Relaxed structures: GaBO3

Biaxial strain was applied to GaBO3 in the (0001) plane. Positive strain is tensile. The atoms and the rest of the lattice relaxed, so that the only stress is the imposed one.

GaBO3 (R-3c), -2.4% biaxial strain in the (0001) plane, relaxed in r2SCAN (VASP):
{"group": "R-3c", "cell": {"a": 4.472, "c": 14.492}, "sites": [["B", "6a", 0, 0, 0.25], ["Ga", "6b", 0, 0, 0], ["O", "18e", 0, 0.3056, 0.75]]}

GaBO3 (R-3c), -2.4% biaxial strain in the (0001) plane, relaxed in PBEsol (VASP):
{"group": "R-3c", "cell": {"a": 4.48, "c": 14.458}, "sites": [["B", "6a", 0, 0, 0.25], ["Ga", "6b", 0, 0, 0], ["O", "18e", 0, 0.3061, 0.25]]}

GaBO3 (R-3c), -1.2% biaxial strain in the (0001) plane, relaxed in r2SCAN (VASP):
{"group": "R-3c", "cell": {"a": 4.527, "c": 14.351}, "sites": [["B", "6a", 0, 0, 0.25], ["Ga", "6b", 0, 0, 0], ["O", "18e", 0, 0.3032, 0.75]]}

GaBO3 (R-3c), -1.2% biaxial strain in the (0001) plane, relaxed in PBEsol (VASP):
{"group": "R-3c", "cell": {"a": 4.535, "c": 14.312}, "sites": [["B", "6a", 0, 0, 0.25], ["Ga", "6b", 0, 0, 0], ["O", "18e", 0, 0.3036, 0.25]]}

GaBO3 (R-3c), +1.2% biaxial strain in the (0001) plane, relaxed in r2SCAN (VASP):
{"group": "R-3c", "cell": {"a": 4.637, "c": 14.082}, "sites": [["B", "6a", 0, 0, 0.25], ["Ga", "6b", 0, 0, 0], ["O", "18e", 0, 0.2985, 0.25]]}

GaBO3 (R-3c), +1.2% biaxial strain in the (0001) plane, relaxed in PBEsol (VASP):
{"group": "R-3c", "cell": {"a": 4.645, "c": 14.04}, "sites": [["B", "6a", 0, 0, 0.25], ["Ga", "6b", 0, 0, 0], ["O", "18e", 0, 0.2988, 0.25]]}

GaBO3 (R-3c), +2.4% biaxial strain in the (0001) plane, relaxed in r2SCAN (VASP):
{"group": "R-3c", "cell": {"a": 4.692, "c": 13.96}, "sites": [["B", "6a", 0, 0, 0.25], ["Ga", "6b", 0, 0, 0], ["O", "18e", 0, 0.2962, 0.75]]}

GaBO3 (R-3c), +2.4% biaxial strain in the (0001) plane, relaxed in PBEsol (VASP):
{"group": "R-3c", "cell": {"a": 4.7, "c": 13.917}, "sites": [["B", "6a", 0, 0, 0.25], ["Ga", "6b", 0, 0, 0], ["O", "18e", 0, 0.2964, 0.25]]}

GaBO3 (R-3c), +2.4% biaxial strain in the (0001) plane, other dimensions held, relaxed in r2SCAN (VASP):
{"group": "R-3c", "cell": {"a": 4.692, "c": 14.214}, "sites": [["B", "6a", 0, 0, 0.25], ["Ga", "6b", 0, 0, 0], ["O", "18e", 0, 0.2966, 0.75]]}

GaBO3 (R-3c), +2.4% biaxial strain in the (0001) plane, other dimensions held, relaxed in PBEsol (VASP):
{"group": "R-3c", "cell": {"a": 4.7, "c": 14.172}, "sites": [["B", "6a", 0, 0, 0.25], ["Ga", "6b", 0, 0, 0], ["O", "18e", 0, 0.2968, 0.25]]}
